Relaxed structures: W4S3O5

One point defect at a time was put into a sheet of W4S3O5: O vacancy (site 3 of 4); O vacancy (site 4 of 4); S vacancy (site 1 of 2). The perfect cell has 36 atoms. Its lattice was held, and the atoms relaxed.

A sheet of W4S3O5, relaxed in PBEsol:
36
Lattice="8.7007 -5.0601 0 0.0663 10.1243 0 0 0 16.391" pbc="T T F"
S 1.474 -0.858 6.501
S 7.297 -0.856 6.501
S 4.419 4.205 6.501
O 5.838 -3.395 6.995
O 2.959 1.666 6.995
O 0.081 6.728 6.995
O 8.685 -3.367 7.051
O 4.343 -0.822 7.051
O 5.807 1.695 7.051
O 1.465 4.239 7.051
O 7.287 4.24 7.051
O 2.929 6.756 7.051
W 4.372 -2.543 8.208
W 7.238 -2.54 8.204
W 0.002 -0.001 8.201
W 2.909 0.026 8.204
W 5.825 0 8.201
W 8.732 0.028 8.204
W 1.494 2.519 8.208
W 4.36 2.521 8.204
W 7.317 2.52 8.208
W 2.946 5.062 8.201
W 5.854 5.089 8.204
W 1.482 7.582 8.204
O 1.446 -0.841 9.343
O 7.268 -0.84 9.343
O 4.39 4.222 9.343
O 5.777 -3.36 9.4
O 2.899 1.701 9.4
O 8.722 1.703 9.4
S 4.369 -0.863 9.882
S 0.032 1.691 9.882
S 5.855 1.693 9.882
S 1.49 4.198 9.882
S 7.313 4.2 9.882
S 2.977 6.754 9.882

A neutral O vacancy (site 3 of 4) in a sheet of W4S3O5, 36-atom cell, relaxed in PBEsol:
35
Lattice="8.7007 -5.0601 0 0.0663 10.1243 0 0 0 16.391" pbc="T T F"
S 7.299 -0.857 6.52
S 4.426 4.208 6.488
S 1.542 9.259 6.488
O 5.84 -3.387 7.007
O 8.684 -3.374 7.045
O 2.953 1.67 6.972
O 1.471 4.243 7.045
O 0.076 6.721 7.007
O 4.347 -0.81 7.053
O 5.798 1.685 7.053
O 7.287 4.236 7.059
O 2.933 6.759 7.059
W 4.372 -2.534 8.219
W 7.247 -2.54 8.215
W 0.008 -0.002 8.197
W 2.889 0.038 8.187
W 5.813 0.007 8.212
W 1.51 2.509 8.189
W 4.34 2.533 8.187
W 7.309 2.516 8.219
W 0.035 5.08 8.215
W 2.95 5.057 8.197
W 5.858 5.094 8.206
W 1.48 7.577 8.206
O 1.448 -0.837 9.33
O 4.388 4.218 9.33
O 5.781 -3.355 9.409
O 7.264 -0.837 9.351
O 8.719 1.698 9.409
S 4.334 -0.826 9.882
S 0.088 1.674 9.877
S 5.805 1.705 9.882
S 1.533 4.159 9.877
S 7.317 4.201 9.886
S 2.978 6.75 9.886

A neutral O vacancy (site 4 of 4) in a sheet of W4S3O5, 36-atom cell, relaxed in PBEsol:
35
Lattice="8.7007 -5.0601 0 0.0663 10.1243 0 0 0 16.391" pbc="T T F"
S 7.291 -0.853 6.498
S 1.503 -0.804 6.503
S 4.386 4.154 6.503
O 7.292 4.244 7.048
O 0.084 6.734 6.988
O 5.9 6.724 6.988
O 2.927 6.75 7.048
O 8.702 -3.358 7.059
O 4.342 -0.807 7.058
O 5.793 1.688 7.058
O 1.466 4.22 7.059
W 7.234 -2.539 8.2
W 0.01 0.006 8.2
W 2.93 0.039 8.217
W 5.817 0.005 8.202
W 8.729 0.031 8.2
W 1.498 2.516 8.213
W 4.359 2.496 8.217
W 7.32 2.523 8.205
W 2.944 5.051 8.2
W 5.848 5.081 8.194
W 1.486 7.591 8.194
W 4.437 7.577 8.205
O 1.444 -0.833 9.342
O 7.267 -0.839 9.338
O 4.382 4.219 9.342
O 2.903 1.699 9.408
O 8.727 1.708 9.393
O 5.842 6.758 9.393
S 4.371 -0.864 9.895
S 0.034 1.691 9.887
S 5.857 1.691 9.895
S 1.492 4.197 9.887
S 7.306 4.203 9.874
S 2.97 6.758 9.874

A neutral S vacancy (site 1 of 2) in a sheet of W4S3O5, 36-atom cell, relaxed in PBEsol:
35
Lattice="8.7007 -5.0601 0 0.0663 10.1243 0 0 0 16.391" pbc="T T F"
S 7.279 -0.855 6.492
S 4.412 4.21 6.533
S 1.531 9.243 6.488
O 8.684 -3.36 6.936
O 5.838 -3.388 6.988
O 2.972 1.672 6.971
O 1.463 4.235 7.041
O 0.077 6.73 7.025
O 4.348 -0.829 7.065
O 5.819 1.705 7.083
O 7.293 4.25 7.054
O 2.921 6.745 7.087
W 0.025 0.059 8.149
W 1.457 2.48 8.14
W 7.278 -2.551 8.155
W 4.378 -2.545 8.231
W 2.904 0.03 8.188
W 5.827 0 8.224
W 8.727 0.008 8.205
W 4.355 2.521 8.223
W 7.329 2.541 8.242
W 2.932 5.04 8.234
W 5.87 5.105 8.214
W 1.479 7.584 8.234
O 7.287 -0.9 9.333
O 1.434 -0.771 9.327
O 5.842 -3.34 9.392
O 2.828 1.679 9.375
O 8.723 1.695 9.422
O 4.396 4.222 9.36
S 4.357 -0.856 9.891
S 5.862 1.707 9.907
S 1.411 4.071 9.873
S 7.381 4.311 9.882
S 2.973 6.739 9.911
